Relaxed structures: CrNi2Al

The Al and Cr atoms of CrNi2Al were arranged in different patterns on the sites that they share. All patterns used one cell of 16 atoms with 8 of these sites, and the atoms and the lattice relaxed.

CrNi2Al (P42/mmc), spin-polarized, relaxed in PBEsol (VASP):
{"group": "P4_2/mmc", "cell": {"a": 5.719, "c": 5.723}, "sites": [["Al", "2b", 0.5, 0.5, 0], ["Al", "2c", 0, 0.5, 0], ["Cr", "2a", 0, 0, 0], ["Cr", "2d", 0, 0.5, 0.5], ["Ni", "8n", 0.2475, 0.2475, 0.25]]}

CrNi2Al (P4/mmm), spin-polarized, relaxed in r2SCAN (VASP):
{"group": "P4/mmm", "cell": {"a": 2.879, "c": 5.833}, "sites": [["Al", "1b", 0, 0, 0.5], ["Cr", "1a", 0, 0, 0], ["Ni", "2h", 0.5, 0.5, 0.2604]]}

CrNi2Al (P4/mmm), spin-polarized, relaxed in PBEsol (VASP):
{"group": "P4/mmm", "cell": {"a": 2.861, "c": 5.709}, "sites": [["Al", "1b", 0, 0, 0.5], ["Cr", "1a", 0, 0, 0], ["Ni", "2h", 0.5, 0.5, 0.2464]]}
